Relaxed structures: TiTaNb

In TiTaNb, every Ti atom was replaced by V, Zr or Hf. Each began in the structure of TiTaNb, and the atoms and the lattice relaxed within its symmetry.

VTaNb (P3m1), relaxed in r2SCAN:
{"group": "P3m1", "cell": {"a": 4.507, "c": 2.823}, "sites": [["Nb", "1c", "2/3", "1/3", 0.2942], ["Ta", "1b", "1/3", "2/3", 0.6434], ["V", "1a", 0, 0, 0.0004]]}

VTaNb (P3m1), held on the lattice of TiTaNb, relaxed in PBEsol:
{"group": "P3m1", "cell": {"a": 4.592, "c": 2.827}, "sites": [["Nb", "1c", "2/3", "1/3", 0.2949], ["Ta", "1b", "1/3", "2/3", 0.6456], ["V", "1a", 0, 0, 0.9977]]}

VTaNb (P3m1), held on the lattice of TiTaNb, relaxed in r2SCAN:
{"group": "P3m1", "cell": {"a": 4.639, "c": 2.849}, "sites": [["Nb", "1c", "2/3", "1/3", 0.2902], ["Ta", "1b", "1/3", "2/3", 0.6474], ["V", "1a", 0, 0, 0.0005]]}
